Relaxed structures: NaInPI

In NaInPI, every Na atom was replaced by Li, K or Ag. Each began in the structure of NaInPI, and the atoms and the lattice relaxed within its symmetry.

LiInPI (R3m), unstable to distortion according to a learned potential, relaxed in PBEsol (GPAW):
{"group": "R3m", "cell": {"a": 4.058, "c": 20.51}, "sites": [["I", "3a", 0, 0, 0.7604], ["In", "3a", 0, 0, 0.9727], ["Li", "3a", 0, 0, 0.5076], ["P", "3a", 0, 0, 0.2593]]}

AgInPI (R3m), held on the lattice of NaInPI, relaxed in PBEsol (GPAW) (doubtful):
{"group": "R3m", "cell": {"a": 4.108, "c": 22.101}, "sites": [["Ag", "3a", 0, 0, 0.5305], ["I", "3a", 0, 0, 0.7439], ["In", "3a", 0, 0, 0.9766], ["P", "3a", 0, 0, 0.2491]]}
